Crystal record: TaCoSn (P-62m)

TaCoSn was modelled from ZrCoSn (P-62m) by replacing Zr by Ta.

Structure relaxed by r2SCAN in the program VASP. Relaxed separately: PBEsol (VASP) and the machine-learned potential PET-OMat-S.

Computing times, on virtual CPUs of a shared AMD EPYC server
Method | k-points | One run
r2SCAN (VASP) | 5×5×9 | not given
r2SCAN (GPAW) | 5×5×9 | 10 min on 8 CPUs
PBEsol (VASP) | 5×5×9 | not given
OFR2 (VASP) | 5×5×9 | not given
PET-OMat-S | n/a | under 1 s on 1 CPU
One run is the wall time to compute the 9-atom cell from scratch, at fixed geometry with those k-points, plus any analysis of its bands, orbitals and charges, which differs between methods.

A machine-learned potential finds that this structure, once disturbed, distorts and gains at least 54 meV per atom. The properties listed below are for a state with no moment on Co. The density of states is a broadened average over interpolated bands, and can be 20% or more from the value at the Fermi level itself. A review of the runs doubts the density of states, as the average over energy may be far from the value at the Fermi level itself, and can even change the other way.

The crystal is hexagonal (P-62m). Its primitive cell in POSCAR format:
TaCoSn
1.0
6.6896 0 0
-3.3448 5.7934 0
0 0 3.7403
Co Ta Sn
3 3 3
Direct
0 0 0
0.6667 0.3333 0.5
0.3333 0.6667 0.5
0 0.6004 0
0.6004 0 0
0.3996 0.3996 0
0 0.2673 0.5
0.2673 0 0.5
0.7327 0.7327 0.5

Property | Method and value
Formation energy (eV/atom) | r2SCAN gives 0.059, PBEsol gives −0.077, PET-OMat-S gives −0.024
Volume per atom (Å³) | r2SCAN gives 16.11, PBEsol gives 15.85, PET-OMat-S gives 16.41
Bulk modulus (GPa) | PET-OMat-S gives 170
Density of states at E_F (states/eV per atom) | r2SCAN gives 0.60, PBEsol gives 0.72

It has no band gap in r2SCAN, and the states at the Fermi level are mainly Co d and Ta d.

A sample of this composition has been made, with a cell that fits F-43m (quoted by Zeeshan et al., 2017).

At 0 K, PET-OMat-S finds it unstable, with imaginary vibration at the zone centre (down to 96i cm⁻¹). In r2SCAN it is unstable against its elements.